Computed properties of Zr2SiGe (Immm)

This crystal was modelled from TiSi (Pmm2) by replacing 50% of the Si by Ge in an ordered pattern, then replacing Ti by Zr.

Method
The geometry is from r2SCAN (VASP, 500 eV cutoff) under symmetry constraints. Values from PBE (Quantum ESPRESSO) and the machine-learned potential PET-OMAD-S follow a separate relaxation.

Computing times, on virtual CPUs of a shared server
Method | k-points | One run
r2SCAN (VASP) | 11×11×11 | not given
PBE (Quantum ESPRESSO) | 11×11×11 | 2.1 min on 8 CPUs
PET-OMAD-S | n/a | under 1 s on 1 CPU
One run is the wall time to compute the 4-atom cell from scratch, at fixed geometry with those k-points, plus any analysis of its bands, orbitals and charges, which differs between methods.

A machine-learned potential finds that this structure, once disturbed, distorts and gains at least 272 meV per atom. The density of states is a broadened average over interpolated bands, and can be 20% or more from the value at the Fermi level itself. The Fermi velocity is from interpolated bands, which at times puts it 10 to 20% too low.

Structure
The crystal is orthorhombic (Immm). Its primitive cell in fractional coordinates:
a, b, c = 3.949, 5.036, 4.962 Å; α, β, γ = 120.49°, 113.44°, 90°
Ge 0.75 0.3008 0.5
Si 0.25 0.8008 0.5
Zr 0.502 0.5528 0.004
Zr 0.998 0.0487 0.996

Properties
Formation energy (eV/atom): r2SCAN gives −0.603, PBE gives −0.582, PET-OMAD-S gives −0.646
Volume per atom (Å³): r2SCAN gives 18.86, PBE gives 18.90, PET-OMAD-S gives 18.05
Density of states at E_F (states/eV per atom): r2SCAN gives 0.36, PBE gives 0.45
Mean Fermi velocity (10⁵ m/s): r2SCAN gives 4.7, PBE gives 4.2

It has no band gap in r2SCAN, and the states at the Fermi level are mainly Zr d.

Stability
At 0 K, PET-OMAD-S finds almost no stiffness against one strain.